Orthorhombic HfZrTa2O8 from first principles

HfZrTa2O8 was modelled from HfZrTi2O8 (Pmmm; itself made from TiO2 by substitution) by replacing Ti by Ta.

Structure relaxed by PBE in a DFT program. Relaxed separately: the machine-learned potential MACE-MPA-0 and r2SCAN.

Computing times, on virtual CPUs of a shared Intel Xeon (Granite Rapids) server
Method | k-points | One run
PBE | 10×5×5 | 1.9 min on 1 CPU
r2SCAN | 10×5×5 | 78 s on 1 CPU
MACE-MPA-0 | n/a | under 1 s on 1 CPU
One run is the wall time to compute the 12-atom cell from scratch, at fixed geometry with those k-points, plus any analysis of its bands, orbitals and charges, which differs between methods.

A machine-learned potential finds that this structure, once disturbed, distorts and gains at least 6 meV per atom. The density of states is a broadened average over interpolated bands, and can be 20% or more from the value at the Fermi level itself. PBE: This metal's phonons change too much with the k-mesh or smearing to give.

Method | Formation energy (eV/atom) | Volume per atom (Å³) | Bulk modulus (GPa) | Density of states within 0.4 eV of E_F (states/eV per atom)
PBE | −2.933 | 12.52 | n/a | 0.38
MACE-MPA-0 | −3.134 | 12.51 | 220 | n/a
r2SCAN | −3.207 | 12.26 | n/a | 0.35

It has no band gap in PBE, and the states at the Fermi level are mainly Ta d.

At 0 K, PBE finds it unstable, with imaginary vibration at the zone centre (down to 97i cm⁻¹).

The crystal is orthorhombic (Pmmm). Its primitive cell in extended XYZ format, in Å:
12
Lattice="3.1322 0 0 0 0 -6.9303 0 6.9196 0" pbc="T T T"
O 1.566 2.12 0
O 0 3.46 -2.042
O 0 3.46 -4.888
O 1.566 4.8 0
O 1.566 5.516 -3.465
O 0 0 -5.553
O 0 0 -1.378
O 1.566 1.403 -3.465
Ta 0 3.46 0
Ta 1.566 3.46 -3.465
Zr 1.566 0 0
Hf 0 0 -3.465